Relaxed structures: CdZn3STe3

In CdZn3STe3, one Te atom in 12 (next to 2 Cd and 2 Zn) was replaced by Se, Sb or Bi. All runs used one cell of 32 atoms, in which the atoms and the lattice relaxed.

CdZn3STe3 (Pmm2), relaxed in r2SCAN:
{"group": "Pmm2", "cell": {"a": 4.263, "b": 8.642, "c": 5.98}, "sites": [["Cd", "1d", 0.5, 0.5, 0.0153], ["S", "1a", 0, 0, 0.7568], ["Te", "1b", 0, 0.5, 0.7154], ["Te", "2h", 0.5, 0.2261, 0.2582], ["Zn", "1c", 0.5, 0, 0.962], ["Zn", "2g", 0, 0.2195, 0.517]]}

CdZn3STe3 (Pmm2), relaxed in PBEsol:
{"group": "Pmm2", "cell": {"a": 4.226, "b": 8.558, "c": 5.937}, "sites": [["Cd", "1d", 0.5, 0.5, 0.0154], ["S", "1a", 0, 0, 0.7574], ["Te", "1b", 0, 0.5, 0.7154], ["Te", "2h", 0.5, 0.2261, 0.2582], ["Zn", "1c", 0.5, 0, 0.9608], ["Zn", "2g", 0, 0.2194, 0.5173]]}

CdZn3STe3 (Pmm2), relaxed in HSE06:
{"group": "Pmm2", "cell": {"a": 4.282, "b": 8.665, "c": 6.015}, "sites": [["Cd", "1d", 0.5, 0.5, 0.0145], ["S", "1a", 0, 0, 0.7562], ["Te", "1b", 0, 0.5, 0.7177], ["Te", "2h", 0.5, 0.227, 0.2578], ["Zn", "1c", 0.5, 0, 0.9626], ["Zn", "2g", 0, 0.2202, 0.5167]]}

CdZn3STe3 (Pmm2), relaxed in LC-ωPBE:
{"group": "Pmm2", "cell": {"a": 4.204, "b": 8.515, "c": 5.908}, "sites": [["Cd", "1d", 0.5, 0.5, 0.0162], ["S", "1a", 0, 0, 0.7563], ["Te", "1b", 0, 0.5, 0.7175], ["Te", "2h", 0.5, 0.2264, 0.2577], ["Zn", "1c", 0.5, 0, 0.9615], ["Zn", "2g", 0, 0.2209, 0.5166]]}

Se substituting for Te (next to 2 Cd and 2 Zn) in CdZn3STe3 (Pmm2), 1 in 12, relaxed in r2SCAN:
{"group": "Fmm2", "cell": {"a": 16.987, "b": 17.171, "c": 11.93}, "sites": [["Cd", "8d", 0.1183, 0, 0.7492], ["Cd", "8d", 0.1263, 0, 0.2432], ["S", "8b", 0.25, 0.25, 0.3711], ["S", "8c", 0, 0.2473, 0.8715], ["Se", "4a", 0, 0, 0.893], ["Te", "4a", 0, 0, 0.392], ["Te", "8d", 0.2478, 0, 0.892], ["Te", "16e", 0.1242, 0.1363, 0.1192], ["Te", "16e", 0.1244, 0.1357, 0.6218], ["Zn", "8c", 0, 0.1329, 0.9869], ["Zn", "8c", 0, 0.142, 0.4911], ["Zn", "16e", 0.1243, 0.2499, 0.7682], ["Zn", "16e", 0.2498, 0.14, 0.492]]}

Se substituting for Te (next to 2 Cd and 2 Zn) in CdZn3STe3 (Pmm2), 1 in 12, relaxed in PBEsol:
{"group": "Fmm2", "cell": {"a": 16.841, "b": 17.011, "c": 11.847}, "sites": [["Cd", "8d", 0.1185, 0, 0.7488], ["Cd", "8d", 0.1264, 0, 0.2433], ["S", "8b", 0.25, 0.25, 0.3708], ["S", "8c", 0, 0.2471, 0.8713], ["Se", "4a", 0, 0, 0.8924], ["Te", "4a", 0, 0, 0.3922], ["Te", "8d", 0.2477, 0, 0.8921], ["Te", "16e", 0.1241, 0.1363, 0.1194], ["Te", "16e", 0.1244, 0.1357, 0.6218], ["Zn", "8c", 0, 0.1328, 0.9867], ["Zn", "8c", 0, 0.1421, 0.4909], ["Zn", "16e", 0.1243, 0.2499, 0.7688], ["Zn", "16e", 0.2498, 0.1401, 0.4919]]}

Se substituting for Te (next to 2 Cd and 2 Zn) in CdZn3STe3 (Pmm2), 1 in 12, relaxed in HSE06:
{"group": "Fmm2", "cell": {"a": 17.063, "b": 17.221, "c": 11.997}, "sites": [["Cd", "8d", 0.1187, 0, 0.7493], ["Cd", "8d", 0.1263, 0, 0.2436], ["S", "8b", 0.25, 0.25, 0.3714], ["S", "8c", 0, 0.2473, 0.8718], ["Se", "4a", 0, 0, 0.8911], ["Te", "4a", 0, 0, 0.3911], ["Te", "8d", 0.2479, 0, 0.891], ["Te", "16e", 0.1242, 0.1358, 0.1194], ["Te", "16e", 0.1244, 0.1353, 0.622], ["Zn", "8c", 0, 0.1325, 0.987], ["Zn", "8c", 0, 0.1416, 0.4914], ["Zn", "16e", 0.1242, 0.2499, 0.768], ["Zn", "16e", 0.2498, 0.1397, 0.4922]]}

Se substituting for Te (next to 2 Cd and 2 Zn) in CdZn3STe3 (Pmm2), 1 in 12, relaxed in LC-ωPBE:
{"group": "Fmm2", "cell": {"a": 16.756, "b": 16.926, "c": 11.785}, "sites": [["Cd", "8d", 0.1184, 0, 0.7486], ["Cd", "8d", 0.1264, 0, 0.2427], ["S", "8b", 0.25, 0.25, 0.3714], ["S", "8c", 0, 0.2475, 0.8717], ["Se", "4a", 0, 0, 0.8919], ["Te", "4a", 0, 0, 0.3909], ["Te", "8d", 0.2478, 0, 0.891], ["Te", "16e", 0.1242, 0.1361, 0.1194], ["Te", "16e", 0.1243, 0.1356, 0.6222], ["Zn", "8c", 0, 0.1325, 0.987], ["Zn", "8c", 0, 0.1412, 0.4913], ["Zn", "16e", 0.1244, 0.2499, 0.2685], ["Zn", "16e", 0.2497, 0.1393, 0.4923]]}

Sb substituting for Te (next to 2 Cd and 2 Zn) in CdZn3STe3 (Pmm2), 1 in 12, spin-polarized, relaxed in r2SCAN (doubtful: the k-mesh, or the interpolation on it, may be too coarse):
{"group": "Fmm2", "cell": {"a": 16.757, "b": 17.312, "c": 12.1}, "sites": [["Cd", "8d", 0.1149, 0, 0.2346], ["Cd", "8d", 0.1282, 0, 0.7433], ["S", "8b", 0.25, 0.25, 0.373], ["S", "8c", 0, 0.2487, 0.3728], ["Sb", "4a", 0, 0, 0.4], ["Te", "4a", 0, 0, 0.8924], ["Te", "8d", 0.2421, 0, 0.391], ["Te", "16e", 0.1247, 0.1375, 0.6247], ["Te", "16e", 0.1254, 0.1376, 0.1192], ["Zn", "8c", 0, 0.1372, 0.4905], ["Zn", "8c", 0, 0.1416, 0.9891], ["Zn", "16e", 0.1249, 0.2493, 0.2697], ["Zn", "16e", 0.2481, 0.14, 0.4911]]}

Sb substituting for Te (next to 2 Cd and 2 Zn) in CdZn3STe3 (Pmm2), 1 in 12, spin-polarized, relaxed in PBEsol:
{"group": "Fmm2", "cell": {"a": 16.581, "b": 17.145, "c": 12.026}, "sites": [["Cd", "8d", 0.1145, 0, 0.2357], ["Cd", "8d", 0.1277, 0, 0.7426], ["S", "8b", 0.25, 0.25, 0.3729], ["S", "8c", 0, 0.2489, 0.3724], ["Sb", "4a", 0, 0, 0.4007], ["Te", "4a", 0, 0, 0.8929], ["Te", "8d", 0.2428, 0, 0.3908], ["Te", "16e", 0.1246, 0.1376, 0.6245], ["Te", "16e", 0.1255, 0.1374, 0.1197], ["Zn", "8c", 0, 0.1378, 0.4897], ["Zn", "8c", 0, 0.1415, 0.9892], ["Zn", "16e", 0.1251, 0.2492, 0.2701], ["Zn", "16e", 0.2482, 0.1398, 0.4907]]}

Sb substituting for Te (next to 2 Cd and 2 Zn) in CdZn3STe3 (Pmm2), 1 in 12, spin-polarized, relaxed in HSE06 (doubtful: the k-mesh, or the interpolation on it, may be too coarse):
{"group": "Fmm2", "cell": {"a": 16.845, "b": 17.381, "c": 12.161}, "sites": [["Cd", "8d", 0.1141, 0, 0.2304], ["Cd", "8d", 0.1295, 0, 0.7455], ["S", "8b", 0.25, 0.25, 0.3736], ["S", "8c", 0, 0.2484, 0.3729], ["Sb", "4a", 0, 0, 0.4016], ["Te", "4a", 0, 0, 0.8906], ["Te", "8d", 0.239, 0, 0.3895], ["Te", "16e", 0.1251, 0.138, 0.1183], ["Te", "16e", 0.1251, 0.1369, 0.6258], ["Zn", "8c", 0, 0.1382, 0.4932], ["Zn", "8c", 0, 0.141, 0.988], ["Zn", "16e", 0.1251, 0.2493, 0.2698], ["Zn", "16e", 0.2477, 0.1395, 0.4915]]}

Sb substituting for Te (next to 2 Cd and 2 Zn) in CdZn3STe3 (Pmm2), 1 in 12, spin-polarized, relaxed in LC-ωPBE (doubtful: the k-mesh, or the interpolation on it, may be too coarse):
{"group": "Fmm2", "cell": {"a": 16.544, "b": 17.08, "c": 11.94}, "sites": [["Cd", "8d", 0.1145, 0, 0.2286], ["Cd", "8d", 0.1299, 0, 0.7453], ["S", "8b", 0.25, 0.25, 0.3736], ["S", "8c", 0, 0.248, 0.373], ["Sb", "4a", 0, 0, 0.4022], ["Te", "4a", 0, 0, 0.8903], ["Te", "8d", 0.2384, 0, 0.3892], ["Te", "16e", 0.125, 0.1382, 0.118], ["Te", "16e", 0.1253, 0.1372, 0.6264], ["Zn", "8c", 0, 0.138, 0.4947], ["Zn", "8c", 0, 0.1407, 0.9875], ["Zn", "16e", 0.1251, 0.2489, 0.2703], ["Zn", "16e", 0.2477, 0.139, 0.4912]]}

Bi substituting for Te (next to 2 Cd and 2 Zn) in CdZn3STe3 (Pmm2), 1 in 12, spin-polarized, relaxed in r2SCAN:
{"group": "Fmm2", "cell": {"a": 16.774, "b": 17.377, "c": 12.102}, "sites": [["Bi", "4a", 0, 0, 0.4085], ["Cd", "8d", 0.1126, 0, 0.2314], ["Cd", "8d", 0.1286, 0, 0.7438], ["S", "8b", 0.25, 0.25, 0.3736], ["S", "8c", 0, 0.2498, 0.8715], ["Te", "4a", 0, 0, 0.8916], ["Te", "8d", 0.2405, 0, 0.3894], ["Te", "16e", 0.1253, 0.138, 0.1184], ["Te", "16e", 0.1255, 0.1377, 0.6254], ["Zn", "8c", 0, 0.1406, 0.9884], ["Zn", "8c", 0, 0.1437, 0.4941], ["Zn", "16e", 0.1259, 0.2491, 0.2696], ["Zn", "16e", 0.2482, 0.1394, 0.4905]]}

Bi substituting for Te (next to 2 Cd and 2 Zn) in CdZn3STe3 (Pmm2), 1 in 12, spin-polarized, relaxed in PBEsol:
{"group": "Fmm2", "cell": {"a": 16.586, "b": 17.204, "c": 12.036}, "sites": [["Bi", "4a", 0, 0, 0.41], ["Cd", "8d", 0.1115, 0, 0.2329], ["Cd", "8d", 0.1283, 0, 0.7433], ["S", "8b", 0.25, 0.25, 0.3736], ["S", "8c", 0, 0.2494, 0.8709], ["Te", "4a", 0, 0, 0.8921], ["Te", "8d", 0.2407, 0, 0.3889], ["Te", "16e", 0.1254, 0.1377, 0.1189], ["Te", "16e", 0.1254, 0.1377, 0.6252], ["Zn", "8c", 0, 0.1407, 0.9886], ["Zn", "8c", 0, 0.1444, 0.4932], ["Zn", "16e", 0.1261, 0.2491, 0.2698], ["Zn", "16e", 0.2484, 0.1391, 0.4899]]}

Bi substituting for Te (next to 2 Cd and 2 Zn) in CdZn3STe3 (Pmm2), 1 in 12, spin-polarized, relaxed in HSE06:
{"group": "Fmm2", "cell": {"a": 16.843, "b": 17.424, "c": 12.179}, "sites": [["Bi", "4a", 0, 0, 0.4068], ["Cd", "8d", 0.1137, 0, 0.2307], ["Cd", "8d", 0.1288, 0, 0.7446], ["S", "8b", 0.25, 0.25, 0.3738], ["S", "8c", 0, 0.2498, 0.8719], ["Te", "4a", 0, 0, 0.8904], ["Te", "8d", 0.2401, 0, 0.3887], ["Te", "16e", 0.1252, 0.1378, 0.1184], ["Te", "16e", 0.1255, 0.1372, 0.6258], ["Zn", "8c", 0, 0.1402, 0.9884], ["Zn", "8c", 0, 0.1432, 0.4946], ["Zn", "16e", 0.1258, 0.2492, 0.2694], ["Zn", "16e", 0.2482, 0.1392, 0.4908]]}

Bi substituting for Te (next to 2 Cd and 2 Zn) in CdZn3STe3 (Pmm2), 1 in 12, spin-polarized, relaxed in LC-ωPBE (doubtful: the k-mesh, or the interpolation on it, may be too coarse):
{"group": "Fmm2", "cell": {"a": 16.565, "b": 17.123, "c": 11.944}, "sites": [["Bi", "4a", 0, 0, 0.407], ["Cd", "8d", 0.1144, 0, 0.2277], ["Cd", "8d", 0.1293, 0, 0.7445], ["S", "8b", 0.25, 0.25, 0.374], ["S", "8c", 0, 0.2494, 0.3722], ["Te", "4a", 0, 0, 0.8901], ["Te", "8d", 0.239, 0, 0.3882], ["Te", "16e", 0.125, 0.1383, 0.1179], ["Te", "16e", 0.1258, 0.1375, 0.6265], ["Zn", "8c", 0, 0.14, 0.9875], ["Zn", "8c", 0, 0.1426, 0.4967], ["Zn", "16e", 0.1257, 0.2489, 0.2702], ["Zn", "16e", 0.2479, 0.1386, 0.4907]]}
